Crystal record: K2MnO2 (Ibam)

The starting structure is that of Rb2MgO2 (Ibam), with Mg replaced by Mn, and Rb replaced by K.

VASP relaxed the atoms and the lattice in PBE+U, with PBE PAW potentials (O, K_sv, Mn_pv), a 520 eV cutoff, Gaussian smearing of 0.05 eV, U = 3.9 eV on Mn d and 5×5×5 k-points along the computed cell's own vectors. r2SCAN was run once at that geometry, with no U, from the same starting spins. The spins are collinear and spin–orbit coupling is left out, so no moment has an orbital part. An atom's moment is the part within a sphere round it, so the atoms' moments needn't add up to the cell's. In a test, such moments on V to Ni lay typically 0.2 to 0.4 μB from measured ordered moments. In a test, a search of spin orders like the one below ended with antiparallel spins for three in four known antiferromagnets, and with parallel ones for seven in eight ferromagnets.

Computing times, on virtual CPUs of a shared Intel Xeon server
Method | k-points | Work | Runs | Total CPU time
PBE+U (VASP) | 5×5×5 | 1 cell of 10 atoms, relaxed | 8 | 1.8 h
r2SCAN (VASP) | 5×5×5 | 1 cell of 10 atoms, fixed geometry | 1 | 18 min
A total includes any relaxation, mostly from another method's geometry, and further runs for band edges, spin states, other properties or references, whose cells and meshes can differ.

A machine-learned potential finds that the relaxed structure, once disturbed, distorts and gains about 6 meV per atom or more. The PBE+U formation energy is against the pure elements, each relaxed by the same method but with no U on Mn. It includes the fitted corrections of Wang et al. (2021) that the Materials Project uses: −0.687 eV for each O and −1.668 eV for each Mn. In a test on known compounds, such values lay typically 0.05 eV per atom from measured enthalpies, and over 0.18 in one case of ten. It doesn't show whether the crystal is stable against other compounds.

The crystal is orthorhombic (Ibam). Its 10-atom cell in JSON:
{"lattice_angstrom": [[-3.1229, 5.2472, 2.8035], [3.1229, -5.2472, 2.8035], [3.1229, 5.2472, -2.8035]], "species": ["O", "O", "O", "O", "K", "K", "K", "K", "Mn", "Mn"], "fractional": [[0.0965, 0.1919, 0.2884], [0.5965, 0.3081, 0.9046], [0.9035, 0.8081, 0.7116], [0.4035, 0.6919, 0.0954], [0.654, 0.8756, 0.5296], [0.154, 0.6244, 0.7784], [0.346, 0.1244, 0.4704], [0.846, 0.3756, 0.2216], [0.75, 0.75, 0.0], [0.25, 0.25, 0.0]]}

Spin moments in μB, in the same order of atoms:
PBE+U: 0.00 0.00 0.00 0.00 0.00 0.00 0.00 0.00 4.47 −4.47
r2SCAN: 0.00 0.00 0.00 0.00 0.00 0.00 0.00 0.00 4.31 −4.31

Net spin moment of the 10-atom cell: PBE+U gives 0.00 μB, r2SCAN gives 0.00 μB
Formation energy: PBE+U gives −1.635 eV/atom
Volume: PBE+U gives 18.38 Å³ per atom

In PBE+U the state given has antiparallel spins that cancel, and a gap at the computed k-points. Its spins started with sizes of 5 μB on Mn. The crystal was first relaxed from a start with parallel spins, and two other patterns of signs were then tried at that geometry. The lower lay 87 meV per atom of Mn below the first state, so it was relaxed in its turn and is the one given. The first had parallel spins, with a net moment of 10.00 μB for this cell. An order that wasn't tried may lie lower. The relaxation kept the symmetry of the atoms and their starting spins. Any distortions of under 0.02 Å were then averaged out.